Crystal record: AgPt2ScO4 (Immm)

AgPt2ScO4 was modelled from AgPt2BiO4 (C2/m; itself made from PdCoO2 by substitution) by replacing Bi by Sc.

Method
VASP relaxed the cell in PBEsol, with PBE PAW potentials (O, Sc_sv, Ag, Pt), a 520 eV cutoff, Gaussian smearing of 0.1 eV. A copy was also relaxed with the machine-learned potential MACE-MPA-0.

Computing times, on virtual CPUs of a shared server
Method | k-points | One run
PBEsol (VASP) | 10×10×10 | 4.8 min on 2 CPUs
MACE-MPA-0 | n/a | under 1 s on 1 CPU
One run is the wall time to compute the 8-atom cell from scratch, at fixed geometry with those k-points, plus any analysis of its bands, orbitals and charges, which differs between methods.

The relaxed crystal lies within 0.1 Å of the higher symmetry I4/mmm. In a test of crystals so near a higher symmetry, about one in twenty had stopped over 1 meV per atom short of its minimum. The density of states is a broadened average over interpolated bands, and can be 20% or more from the value at the Fermi level itself.

Structure
The crystal is orthorhombic (Immm). Its primitive cell in POSCAR format:
AgPt2ScO4
1.0
0 3.9459 0
-1.0201 0 3.7233
6.5691 -1.9729 -0.2016
O Ag Pt Sc
4 1 2 1
Direct
0.0956 0.0956 0.1912
0.9044 0.9044 0.8088
0.5954 0.5954 0.1908
0.4046 0.4046 0.8092
0.5 0 0
0.7499 0.7499 0.4998
0.2501 0.2501 0.5002
0 0.5 0

Stability
At 0 K, MACE-MPA-0 finds it unstable against strain.

Properties
Property | Method and value
Formation energy (eV/atom) | PBEsol gives −1.092, MACE-MPA-0 gives −1.158
Volume per atom (Å³) | PBEsol gives 11.96, MACE-MPA-0 gives 12.57
Density of states at E_F (states/eV per atom) | PBEsol gives 0.63

It has no band gap in PBEsol, and the states at the Fermi level are mainly Pt d and O p.